Relaxed structures: Lu4S5O

The amount of As in Lu4S5O was varied, by putting it in place of one S atom (site 3 of 3) in cells of 40 and 10 atoms. In each cell the atoms and the lattice relaxed.

As substituting for S (site 3 of 3) in Lu4S5O (C2), 5% As, spin-polarized, relaxed in r2SCAN:
40
Lattice="0.1246 7.3488 5.7166 6.3998 3.8496 -5.805 -9.9125 5.6736 -0.417" pbc="T T T"
Lu -0.009 7.676 -5.88
S -1.242 9.637 -4.728
S 5.148 5.682 -4.537
S 2.124 7.441 -4.451
Lu -3.527 9.626 -3.499
Lu -0.445 11.218 -2.781
Lu -3.716 5.687 -2.711
Lu 2.877 5.666 -2.552
S -2.246 7.72 -1.867
S -5.461 9.569 -1.76
O -2.448 11.06 -1.813
S 1.075 2.109 -1.654
O -5.699 5.439 -1.75
O 0.875 5.419 -1.6
S 4.349 7.666 -1.625
S -2.126 3.901 -1.516
S 1.147 9.468 -1.511
Lu -6.539 7.313 -0.825
Lu -3.225 12.934 -0.83
Lu 0.069 7.237 -0.606
Lu -3.057 9.52 -0.174
Lu 0.136 3.755 0.126
Lu 3.367 9.315 0.158
S -1.288 13.075 0.992
As -4.53 7.552 1.103
S -7.639 9.169 1.146
S -4.313 11.412 1.069
S -4.364 14.788 1.101
S 2.26 11.383 1.239
S -0.998 5.76 1.303
S 2.014 7.374 1.256
S -0.973 9.184 1.308
Lu -6.617 11.321 2.272
Lu -0.038 11.368 2.469
Lu -3.237 5.708 2.627
Lu -0.239 7.416 3.205
S -5.383 9.429 3.871
S -8.57 11.302 4.013
O -2.229 7.157 4.175
Lu -3.045 8.982 5.126

As substituting for S (site 3 of 3) in Lu4S5O (C2), 5% As, spin-polarized, relaxed in PBEsol:
40
Lattice="0.1121 7.2677 5.6361 6.3379 3.8019 -5.7291 -9.8662 5.6472 -0.4371" pbc="T T T"
Lu -0.027 7.605 -5.828
S -1.275 9.54 -4.693
S 5.074 5.622 -4.489
S 2.084 7.345 -4.402
Lu -3.544 9.577 -3.468
Lu -0.473 11.102 -2.756
Lu -3.704 5.645 -2.691
Lu 2.843 5.589 -2.514
S -2.24 7.665 -1.883
O -5.688 5.394 -1.752
O -2.483 10.954 -1.825
S 1.077 2.093 -1.66
S -5.454 9.501 -1.735
O 0.845 5.346 -1.576
S 4.305 7.583 -1.638
S -2.129 3.892 -1.482
S 1.109 9.389 -1.481
Lu -3.255 12.815 -0.859
Lu -6.524 7.256 -0.841
Lu 0.043 7.17 -0.608
Lu -3.048 9.43 -0.184
Lu 0.15 3.725 0.112
Lu 3.356 9.237 0.13
S -1.329 12.942 0.947
S -4.321 11.306 1.024
As -4.546 7.517 1.097
S -7.615 9.085 1.121
S -4.359 14.647 1.062
S 1.973 7.306 1.224
S 2.199 11.26 1.204
S -1.015 5.699 1.279
S -0.989 9.073 1.296
Lu -6.613 11.252 2.21
Lu -0.08 11.262 2.426
Lu -3.249 5.658 2.571
Lu -0.25 7.324 3.172
S -5.351 9.352 3.761
S -8.536 11.222 3.953
O -2.233 7.057 4.135
Lu -3.051 8.899 5.037

As substituting for S (site 3 of 3) in Lu4S5O (C2), 20% As, spin-polarized, relaxed in r2SCAN:
10
Lattice="-3.3072 -5.6254 0.1328 3.3342 -5.6446 0.3442 -3.138 1.6427 5.769" pbc="T T T"
Lu 0.329 -7.36 0.53
S -1.056 -5.489 1.62
As -1.137 -9.419 1.717
S -0.918 -2.149 1.652
Lu -3.27 -5.631 2.99
Lu -0.221 -3.973 3.594
S -1.982 -0.07 4.497
S -2.052 -7.54 4.565
O -2.207 -4.201 4.584
Lu -3.043 -2.304 5.48

As substituting for S (site 3 of 3) in Lu4S5O (C2), 20% As, spin-polarized, relaxed in PBEsol:
10
Lattice="-3.2532 -5.5835 0.1441 3.3107 -5.6212 0.3585 -3.1007 1.6251 5.6842" pbc="T T T"
Lu 0.37 -7.294 0.554
S -1.058 -5.442 1.58
As -1.099 -9.356 1.721
S -0.885 -2.172 1.653
Lu -3.231 -5.596 2.965
Lu -0.19 -3.973 3.561
S -2.006 -7.495 4.516
O -2.167 -4.2 4.53
S -1.959 -0.064 4.469
Lu -2.99 -2.307 5.386
